Relaxed structures: TiSiO4

Biaxial strain was applied to TiSiO4 in the (0001) plane. Positive strain is tensile. Indices refer to the conventional cell of the ordered crystal (P63mc). The atoms and the rest of the lattice relaxed, so that the only stress is the imposed one.

TiSiO4 (P63mc), relaxed in PBEsol (GPAW):
{"group": "P6_3mc", "cell": {"a": 5.609, "c": 9.146}, "sites": [["O", "2b", "1/3", "2/3", 0.2411], ["O", "6c", 0.0161, 0.5081, 0.0029], ["Si", "2b", "1/3", "2/3", 0.0624], ["Ti", "2b", "1/3", "2/3", 0.4378]]}

TiSiO4 (P63mc), -0.5% biaxial strain in the (0001) plane, relaxed in PBEsol (GPAW):
{"group": "P6_3mc", "cell": {"a": 5.581, "c": 9.199}, "sites": [["O", "2b", "1/3", "2/3", 0.2407], ["O", "6c", 0.0157, 0.5078, 0.0032], ["Si", "2b", "1/3", "2/3", 0.0633], ["Ti", "2b", "1/3", "2/3", 0.4366]]}

TiSiO4 (P63mc), +0.5% biaxial strain in the (0001) plane, relaxed in PBEsol (GPAW):
{"group": "P6_3mc", "cell": {"a": 5.637, "c": 9.092}, "sites": [["O", "2b", "1/3", "2/3", 0.2415], ["O", "6c", 0.0166, 0.5083, 0.0027], ["Si", "2b", "1/3", "2/3", 0.0616], ["Ti", "2b", "1/3", "2/3", 0.439]]}

TiSiO4 (P63mc), +1% biaxial strain in the (0001) plane, relaxed in PBEsol (GPAW):
{"group": "P6_3mc", "cell": {"a": 5.666, "c": 9.039}, "sites": [["O", "2b", "1/3", "2/3", 0.2418], ["O", "6c", 0.017, 0.5085, 0.0024], ["Si", "2b", "1/3", "2/3", 0.0607], ["Ti", "2b", "1/3", "2/3", 0.4402]]}

TiSiO4 (P63mc), +1% biaxial strain in the (0001) plane, other dimensions held, relaxed in PBEsol (GPAW):
{"group": "P6_3mc", "cell": {"a": 5.666, "c": 9.146}, "sites": [["O", "2b", "1/3", "2/3", 0.2414], ["O", "6c", 0.0166, 0.5083, 0.0027], ["Si", "2b", "1/3", "2/3", 0.0616], ["Ti", "2b", "1/3", "2/3", 0.4388]]}
